Relaxed structures: Li2Cd2Ag

In Li2Cd2Ag, a fraction x of the Ag atoms was replaced by Ti. Every composition used one cell of 10 atoms with 2 of these sites, and the atoms and the lattice relaxed.

Li2Cd2Ag (P4/m), relaxed in PBEsol (VASP):
{"group": "P4/m", "cell": {"a": 6.636, "c": 3.922}, "sites": [["Ag", "1a", 0, 0, 0], ["Ag", "1d", 0.5, 0.5, 0.5], ["Cd", "4j", 0.1951, 0.3926, 0], ["Li", "4k", 0.1027, 0.7058, 0.5]]}

Li2Cd2Ag (P4/m), relaxed in r2SCAN (GPAW):
{"group": "P4/m", "cell": {"a": 6.692, "c": 3.976}, "sites": [["Ag", "1a", 0, 0, 0], ["Ag", "1d", 0.5, 0.5, 0.5], ["Cd", "4j", 0.1958, 0.3931, 0], ["Li", "4k", 0.1024, 0.706, 0.5]]}

Li4Cd4TiAg (P4/m), relaxed in r2SCAN (GPAW):
{"group": "P4/m", "cell": {"a": 6.483, "c": 4.32}, "sites": [["Ag", "1d", 0.5, 0.5, 0.5], ["Cd", "4j", 0.1963, 0.3972, 0], ["Li", "4k", 0.1127, 0.6981, 0.5], ["Ti", "1a", 0, 0, 0]]}

Li2Cd2Ti (P4/m), spin-polarized, unstable to distortion according to a learned potential, relaxed in GAM (VASP) (doubtful):
{"group": "P4/m", "cell": {"a": 7.783, "c": 3.189}, "sites": [["Cd", "4j", 0.1866, 0.3817, 0], ["Li", "4k", 0.1158, 0.6842, 0.5], ["Ti", "1a", 0, 0, 0], ["Ti", "1d", 0.5, 0.5, 0.5]]}

Li2Cd2Ti (P4/m), spin-polarized, unstable to distortion according to a learned potential, relaxed in r2SCAN (GPAW) (doubtful):
{"group": "P4/m", "cell": {"a": 7.654, "c": 3.099}, "sites": [["Cd", "4j", 0.2039, 0.3667, 0], ["Li", "4k", 0.1016, 0.6686, 0.5], ["Ti", "1a", 0, 0, 0], ["Ti", "1d", 0.5, 0.5, 0.5]]}
